Relaxed structures: GaAl3AsSb3

Films of GaAl3AsSb3 with (11-20) faces were cut to different thicknesses. Each has the bulk's composition, and bare surfaces. Indices refer to the conventional cell of the ordered crystal (R3m). The in-plane lattice was held at the bulk's, and all atoms relaxed.

GaAl3AsSb3 (R3m), relaxed in PBE (VASP):
{"group": "R3m", "cell": {"a": 4.319, "c": 42.289}, "sites": [["Al", "3a", 0, 0, 0.2463], ["Al", "3a", 0, 0, 0.5036], ["Al", "3a", 0, 0, 0.999], ["As", "3a", 0, 0, 0.5626], ["Ga", "3a", 0, 0, 0.7513], ["Sb", "3a", 0, 0, 0.0626], ["Sb", "3a", 0, 0, 0.31], ["Sb", "3a", 0, 0, 0.8147]]}

The (11-20) surface of GaAl3AsSb3 (R3m), 4.3 Å film, relaxed in PBE (VASP):
16
Lattice="14.3152 0 0 -1.3029 7.366 0 0 0 15.1594" pbc="T T F"
Sb 5.817 2.018 6.144
Sb 1.85 3.92 6.147
Sb 12.196 5.818 6.146
As 9.653 0.252 6.492
Ga 3.373 2.016 7.263
Al -0.586 3.927 7.287
Al 9.782 5.787 7.318
Al 7.364 0.201 7.372
Al 10.433 2.104 7.841
Al 6.712 3.884 7.787
Al 0.065 0.244 7.873
Ga 2.721 5.699 7.896
As 9.002 3.935 8.668
Sb 2.501 0.237 9.012
Sb 12.847 2.135 9.014
Sb 5.165 5.701 9.015

The (11-20) surface of GaAl3AsSb3 (R3m), 6.5 Å film, relaxed in PBE (VASP):
24
Lattice="14.3152 0 0 -1.3029 7.366 0 0 0 17.3188" pbc="T T F"
Sb 5.982 2.35 6.196
Sb 1.971 4.202 6.172
Sb 12.244 6.024 6.177
As 9.782 0.433 6.456
Ga 3.4 2.053 6.882
Al -0.596 3.916 6.898
Al 7.399 0.227 6.98
Al 9.731 5.749 7.067
Sb 2.48 0.242 8.659
Al 10.18 1.597 8.659
Sb 12.856 2.093 8.659
Al 6.556 3.408 8.659
As 9.031 3.934 8.659
Ga 2.469 5.223 8.659
Sb 5.152 5.735 8.659
Al 12.807 7.043 8.659
Al 7.399 0.227 10.339
Al 9.731 5.749 10.252
Ga 3.4 2.053 10.436
Al -0.596 3.916 10.421
As 9.782 0.433 10.863
Sb 5.982 2.35 11.123
Sb 1.971 4.202 11.147
Sb 12.244 6.024 11.142

The (11-20) surface of GaAl3AsSb3 (R3m), 8.6 Å film, relaxed in PBE (VASP):
32
Lattice="14.3152 0 0 -1.3029 7.366 0 0 0 19.4782" pbc="T T F"
Sb 5.999 2.349 6.106
Sb 1.962 4.204 6.129
Sb 12.219 6.004 6.107
As 9.793 0.439 6.542
Ga 3.451 2.131 6.937
Al -0.578 3.989 7
Al 7.411 0.304 7.097
Al 9.783 5.795 7.219
Al 12.893 7.186 8.444
Al 6.577 3.51 8.487
Ga 2.534 5.348 8.517
Al 10.215 1.69 8.648
Sb 2.533 0.33 8.679
As 9.036 3.985 8.737
Sb 12.888 2.168 8.754
Sb 5.194 5.812 8.751
As 9.688 0.302 10.741
Sb 5.845 2.129 10.727
Sb 12.236 5.851 10.724
Sb 1.881 4.013 10.799
Al 9.564 5.373 10.83
Ga 3.186 1.665 10.961
Al 13.545 3.503 11.034
Al 5.925 7.193 10.991
Al 10.434 2.112 12.259
Al 6.759 3.987 12.381
Al 0.073 0.306 12.478
Ga 2.799 5.814 12.541
As 9.142 4.122 12.936
Sb 2.613 0.521 13.349
Sb 12.87 2.321 13.371
Sb 5.348 6.032 13.373

The (11-20) surface of GaAl3AsSb3 (R3m), 10.8 Å film, relaxed in PBE (VASP):
40
Lattice="14.3152 0 0 -1.3029 7.366 0 0 0 21.6376" pbc="T T F"
Sb 6.027 2.412 6.147
Sb 1.984 4.249 6.132
Sb 12.226 6.047 6.154
As 9.826 0.467 6.586
Ga 3.461 2.162 6.903
Al -0.564 4.009 6.947
Al 7.434 0.336 7.051
Al 9.795 5.813 7.254
Ga 2.549 5.369 8.538
Al 12.889 7.2 8.516
Sb 2.539 0.34 8.614
Sb 12.88 2.175 8.648
Al 6.588 3.537 8.554
Sb 5.199 5.832 8.649
Al 10.222 1.698 8.716
As 9.046 3.994 8.771
As 9.712 0.359 10.819
Ga 3.236 1.729 10.819
Sb 5.895 2.213 10.819
Al 13.587 3.581 10.819
Sb 1.915 4.064 10.819
Al 9.553 5.404 10.819
Sb 12.233 5.908 10.819
Al 5.94 7.255 10.819
Al 10.222 1.698 12.922
As 9.046 3.994 12.866
Sb 2.539 0.34 13.023
Sb 12.88 2.175 12.99
Sb 5.199 5.832 12.988
Al 6.588 3.537 13.083
Ga 2.549 5.369 13.1
Al 12.889 7.2 13.122
Al 9.795 5.813 14.384
Al 7.434 0.336 14.587
Ga 3.461 2.162 14.734
Al -0.564 4.009 14.691
As 9.826 0.467 15.051
Sb 6.027 2.412 15.491
Sb 1.984 4.249 15.506
Sb 12.226 6.047 15.484
